Relaxed structures: Bi2CuO4

In Bi2CuO4, one Cu atom in 4 was replaced by Si or Pt. All runs used one cell of 28 atoms, in which the atoms and the lattice relaxed.

Si substituting for Cu in Bi2CuO4 (P4/ncc), 1 in 4, spin-polarized, not the ground state, relaxed in r2SCAN:
{"group": "P4", "cell": {"a": 8.52, "c": 5.855}, "sites": [["Bi", "4d", 0.1601, 0.6705, 0.2472], ["Bi", "4d", 0.1741, 0.3312, 0.7354], ["Cu", "1a", 0, 0, 0.4315], ["Cu", "1a", 0, 0, 0.9281], ["Cu", "1b", 0.5, 0.5, 0.5405], ["O", "4d", 0.1071, 0.214, 0.4045], ["O", "4d", 0.113, 0.7995, 0.9169], ["O", "4d", 0.2876, 0.6025, 0.5888], ["O", "4d", 0.3256, 0.4017, 0.1013], ["Si", "1b", 0.5, 0.5, 0.1238]]}

Si substituting for Cu in Bi2CuO4 (P4/ncc), 1 in 4, spin-polarized, not the ground state, relaxed in PBEsol:
{"group": "P4", "cell": {"a": 8.407, "c": 5.889}, "sites": [["Bi", "4d", 0.157, 0.668, 0.2488], ["Bi", "4d", 0.173, 0.3306, 0.7385], ["Cu", "1a", 0, 0, 0.4322], ["Cu", "1a", 0, 0, 0.9283], ["Cu", "1b", 0.5, 0.5, 0.5432], ["O", "4d", 0.1031, 0.2159, 0.4036], ["O", "4d", 0.1052, 0.792, 0.9138], ["O", "4d", 0.2854, 0.5973, 0.5881], ["O", "4d", 0.3198, 0.4057, 0.1013], ["Si", "1b", 0.5, 0.5, 0.1197]]}

Pt substituting for Cu in Bi2CuO4 (P4/ncc), 1 in 4, spin-polarized, not the ground state, relaxed in r2SCAN:
{"group": "P4", "cell": {"a": 8.559, "c": 5.859}, "sites": [["Bi", "4d", 0.1643, 0.6727, 0.2538], ["Bi", "4d", 0.1699, 0.3307, 0.7494], ["Cu", "1a", 0, 0, 0.4236], ["Cu", "1a", 0, 0, 0.921], ["Cu", "1b", 0.5, 0.5, 0.573], ["O", "4d", 0.1038, 0.1998, 0.4091], ["O", "4d", 0.1068, 0.8008, 0.911], ["O", "4d", 0.2925, 0.3892, 0.09], ["O", "4d", 0.2976, 0.6088, 0.5866], ["Pt", "1b", 0.5, 0.5, 0.0827]]}

Pt substituting for Cu in Bi2CuO4 (P4/ncc), 1 in 4, spin-polarized, not the ground state, relaxed in PBEsol:
{"group": "P4", "cell": {"a": 8.425, "c": 5.912}, "sites": [["Bi", "4d", 0.1621, 0.671, 0.2539], ["Bi", "4d", 0.1695, 0.3319, 0.7494], ["Cu", "1a", 0, 0, 0.424], ["Cu", "1a", 0, 0, 0.9216], ["Cu", "1b", 0.5, 0.5, 0.5717], ["O", "4d", 0.0988, 0.2053, 0.4069], ["O", "4d", 0.1009, 0.7947, 0.9096], ["O", "4d", 0.2876, 0.3947, 0.0919], ["O", "4d", 0.2916, 0.6025, 0.5882], ["Pt", "1b", 0.5, 0.5, 0.0832]]}
